Computed properties of Sb2SSeTe (R3m)

The starting structure is that of Sb2Te3 (R-3m), with 1/3 of the Te replaced by S and 1/3 of the Te replaced by Se in one ordered arrangement.

How was it computed?
We optimised the atoms and lattice with plane-wave PBE+D3(BJ) in VASP, keeping the symmetry. We then ran the hybrid HSE06@PBE (GPAW) on the result.

Computing times, on virtual CPUs of a shared server
Method | k-points | One run
PBE+D3(BJ) (VASP) | 8×8×8 | not given
r2SCAN+rVV10 (VASP) | 8×8×8 | not given
HSE06@PBE (GPAW) | 4×4×4 | 12 min on 2 CPUs
One run is the wall time to compute the 5-atom cell from scratch, at fixed geometry with those k-points, plus any analysis of its bands, orbitals and charges, which differs between methods.

The HSE06@PBE k-mesh misses a band edge, which was reached by a step of 0.20 eV along the PBE+D3(BJ) bands. Spin-orbit coupling is left out of the properties listed below, though the crystal holds Te. The formation energy's elemental references include the S8 molecule.

Where are the atoms?
The crystal is trigonal (R3m). Its primitive cell in JSON:
{"lattice_angstrom": [[4.0622, 0.0, 0.0], [-2.0311, -3.5179, 0.0], [0.0, 2.3453, -9.4202]], "species": ["S", "Se", "Sb", "Sb", "Te"], "fractional": [[0.2115, 0.4229, 0.6344], [0.793, 0.5861, 0.3791], [0.5922, 0.1844, 0.7766], [0.4054, 0.8108, 0.2162], [0.9979, 0.9959, 0.9938]]}

What does the calculation predict?
Band gap (eV): PBE+D3(BJ) gives 0.42, HSE06@PBE gives 0.79
Formation energy (eV/atom): PBE+D3(BJ) gives −0.204
Volume per atom (Å³): PBE+D3(BJ) gives 26.92
Bulk modulus (GPa): PBE+D3(BJ) gives 39

In PBE+D3(BJ) the gap is indirect; the valence edge is mainly Se p, S p and Sb s; the conduction edge is mainly Sb p.

What is known of its stability?
At 0 K, PBE+D3(BJ) finds no imaginary vibration at the zone centre.